Relaxed structures: FePd5Sb

A uniaxial stress strained FePd5Sb along [110]. Positive strain is tensile. Indices refer to the conventional cell of the ordered crystal (P4/mmm). The atoms and the rest of the lattice relaxed, so that the only stress is the imposed one.

FePd5Sb (P4/mmm), -0.75% uniaxial strain along [110], spin-polarized, relaxed in PBEsol:
{"group": "Cmmm", "cell": {"a": 5.494, "b": 5.535, "c": 7.353}, "sites": [["Fe", "2a", 0, 0, 0], ["Pd", "2b", 0, 0.5, 0], ["Pd", "8m", 0.25, 0.25, 0.2545], ["Sb", "2c", 0, 0.5, 0.5]]}

FePd5Sb (P4/mmm), -1.5% uniaxial strain along [110], spin-polarized, relaxed in PBEsol:
{"group": "Cmmm", "cell": {"a": 5.452, "b": 5.534, "c": 7.39}, "sites": [["Fe", "2a", 0, 0, 0], ["Pd", "2b", 0, 0.5, 0], ["Pd", "8m", 0.25, 0.25, 0.2544], ["Sb", "2c", 0, 0.5, 0.5]]}

FePd5Sb (P4/mmm), -2.25% uniaxial strain along [110], spin-polarized, relaxed in PBEsol:
{"group": "Cmmm", "cell": {"a": 5.411, "b": 5.533, "c": 7.427}, "sites": [["Fe", "2a", 0, 0, 0], ["Pd", "2b", 0, 0.5, 0], ["Pd", "8m", 0.25, 0.25, 0.2543], ["Sb", "2c", 0, 0.5, 0.5]]}

FePd5Sb (P4/mmm), -2.25% uniaxial strain along [110], other dimensions held, spin-polarized, relaxed in PBEsol:
{"group": "Cmmm", "cell": {"a": 5.411, "b": 5.535, "c": 7.317}, "sites": [["Fe", "2a", 0, 0, 0], ["Pd", "2b", 0, 0.5, 0], ["Pd", "8m", 0.25, 0.25, 0.255], ["Sb", "2c", 0, 0.5, 0.5]]}
